Relaxed structures: VAu4

In VAu4, a fraction x of the Au atoms was replaced by Ag. Every composition used one cell of 10 atoms with 8 of these sites, and the atoms and the lattice relaxed.

VAu4 (Fmmm), relaxed in r2SCAN (our DFT code):
{"group": "Fmmm", "cell": {"a": 4.026, "b": 4.03, "c": 20.506}, "sites": [["Au", "8i", 0, 0, 0.1974], ["Au", "8i", 0, 0, 0.4092], ["V", "4a", 0, 0, 0]]}

VAu4 (Fmmm), relaxed in PBEsol (our DFT code):
{"group": "Fmmm", "cell": {"a": 4.001, "b": 4.003, "c": 20.203}, "sites": [["Au", "8i", 0, 0, 0.1977], ["Au", "8i", 0, 0, 0.4087], ["V", "4a", 0, 0, 0]]}

VAu4 (Fmmm), relaxed in BEEF-vdW (VASP):
{"group": "Fmmm", "cell": {"a": 4.099, "b": 4.102, "c": 20.807}, "sites": [["Au", "8i", 0, 0, 0.197], ["Au", "8i", 0, 0, 0.4101], ["V", "4a", 0, 0, 0]]}

VAu4 (Fmmm), relaxed in HSE06 (our DFT code):
{"group": "Fmmm", "cell": {"a": 4.03, "b": 4.032, "c": 20.422}, "sites": [["Au", "8i", 0, 0, 0.1975], ["Au", "8i", 0, 0, 0.4088], ["V", "4a", 0, 0, 0]]}

V2Ag3Au5 (Amm2), spin-polarized, unstable to distortion according to a learned potential, relaxed in PBEsol (our DFT code) (doubtful):
{"group": "Amm2", "cell": {"a": 3.974, "b": 3.963, "c": 20.532}, "sites": [["Ag", "2a", 0, 0, 0.1984], ["Ag", "2a", 0, 0, 0.5966], ["Ag", "2b", 0.5, 0, 0.9037], ["Au", "2a", 0, 0, 0.4086], ["Au", "2a", 0, 0, 0.8015], ["Au", "2b", 0.5, 0, 0.0919], ["Au", "2b", 0.5, 0, 0.3013], ["Au", "2b", 0.5, 0, 0.6975], ["V", "2a", 0, 0, 0.0001], ["V", "2b", 0.5, 0, 0.5004]]}

V2Ag3Au5 (Amm2), spin-polarized, unstable to distortion according to a learned potential, relaxed in BEEF-vdW (VASP):
{"group": "Amm2", "cell": {"a": 4.176, "b": 4.169, "c": 20.56}, "sites": [["Ag", "2a", 0, 0, 0.1986], ["Ag", "2a", 0, 0, 0.5971], ["Ag", "2b", 0.5, 0, 0.903], ["Au", "2a", 0, 0, 0.4108], ["Au", "2a", 0, 0, 0.8018], ["Au", "2b", 0.5, 0, 0.0895], ["Au", "2b", 0.5, 0, 0.3016], ["Au", "2b", 0.5, 0, 0.6976], ["V", "2a", 0, 0, 0.9999], ["V", "2b", 0.5, 0, 0.5001]]}

V2Ag5Au3 (Amm2), spin-polarized, unstable to distortion according to a learned potential, relaxed in PBEsol (our DFT code) (doubtful):
{"group": "Amm2", "cell": {"a": 3.972, "b": 3.965, "c": 20.472}, "sites": [["Ag", "2a", 0, 0, 0.199], ["Ag", "2a", 0, 0, 0.5959], ["Ag", "2a", 0, 0, 0.801], ["Ag", "2b", 0.5, 0, 0.0963], ["Ag", "2b", 0.5, 0, 0.9024], ["Au", "2a", 0, 0, 0.4075], ["Au", "2b", 0.5, 0, 0.3011], ["Au", "2b", 0.5, 0, 0.6984], ["V", "2a", 0, 0, 0.9992], ["V", "2b", 0.5, 0, 0.4992]]}

V2Ag5Au3 (Amm2), spin-polarized, unstable to distortion according to a learned potential, relaxed in BEEF-vdW (VASP):
{"group": "Amm2", "cell": {"a": 4.147, "b": 4.154, "c": 20.803}, "sites": [["Ag", "2a", 0, 0, 0.1987], ["Ag", "2a", 0, 0, 0.4044], ["Ag", "2a", 0, 0, 0.801], ["Ag", "2b", 0.5, 0, 0.0976], ["Ag", "2b", 0.5, 0, 0.905], ["Au", "2a", 0, 0, 0.5905], ["Au", "2b", 0.5, 0, 0.3018], ["Au", "2b", 0.5, 0, 0.6984], ["V", "2a", 0, 0, 0.0012], ["V", "2b", 0.5, 0, 0.5015]]}

V2Ag5Au3 (Amm2), spin-polarized, unstable to distortion according to a learned potential, relaxed in HSE06 (our DFT code):
{"group": "Amm2", "cell": {"a": 4.139, "b": 4.137, "c": 20.528}, "sites": [["Ag", "2a", 0, 0, 0.2003], ["Ag", "2a", 0, 0, 0.5992], ["Ag", "2a", 0, 0, 0.8004], ["Ag", "2b", 0.5, 0, 0.0979], ["Ag", "2b", 0.5, 0, 0.8993], ["Au", "2a", 0, 0, 0.406], ["Au", "2b", 0.5, 0, 0.2997], ["Au", "2b", 0.5, 0, 0.7005], ["V", "2a", 0, 0, 0.9984], ["V", "2b", 0.5, 0, 0.4983]]}

VAg3Au (Cmcm), not the ground state, relaxed in PBEsol (our DFT code) (doubtful):
{"group": "Cmcm", "cell": {"a": 3.92, "b": 20.818, "c": 3.915}, "sites": [["Ag", "4c", 0, 0.0512, 0.75], ["Ag", "4c", 0, 0.1544, 0.25], ["Ag", "4c", 0, 0.3459, 0.25], ["Au", "4c", 0, 0.4483, 0.75], ["V", "4c", 0, 0.2503, 0.75]]}

VAg3Au (Cmcm), not the ground state, relaxed in BEEF-vdW (VASP) (doubtful):
{"group": "Cmcm", "cell": {"a": 4.004, "b": 21.741, "c": 4.012}, "sites": [["Ag", "4c", 0, 0.1552, 0.25], ["Ag", "4c", 0, 0.3447, 0.25], ["Ag", "4c", 0, 0.4485, 0.75], ["Au", "4c", 0, 0.0525, 0.75], ["V", "4c", 0, 0.2498, 0.75]]}

VAg4 (Fmmm), relaxed in r2SCAN (our DFT code):
{"group": "Fmmm", "cell": {"a": 3.937, "b": 3.942, "c": 21.137}, "sites": [["Ag", "8i", 0, 0, 0.1989], ["Ag", "8i", 0, 0, 0.404], ["V", "4a", 0, 0, 0]]}

VAg4 (Fmmm), relaxed in PBEsol (our DFT code):
{"group": "Fmmm", "cell": {"a": 3.913, "b": 3.916, "c": 20.723}, "sites": [["Ag", "8i", 0, 0, 0.199], ["Ag", "8i", 0, 0, 0.4039], ["V", "4a", 0, 0, 0]]}

VAg4 (Fmmm), relaxed in BEEF-vdW (VASP):
{"group": "Fmmm", "cell": {"a": 4.01, "b": 4.012, "c": 21.642}, "sites": [["Ag", "8i", 0, 0, 0.1984], ["Ag", "8i", 0, 0, 0.405], ["V", "4a", 0, 0, 0]]}

VAg4 (Fmmm), relaxed in HSE06 (our DFT code):
{"group": "Fmmm", "cell": {"a": 3.952, "b": 3.964, "c": 21.244}, "sites": [["Ag", "8i", 0, 0, 0.1985], ["Ag", "8i", 0, 0, 0.4046], ["V", "4a", 0, 0, 0]]}
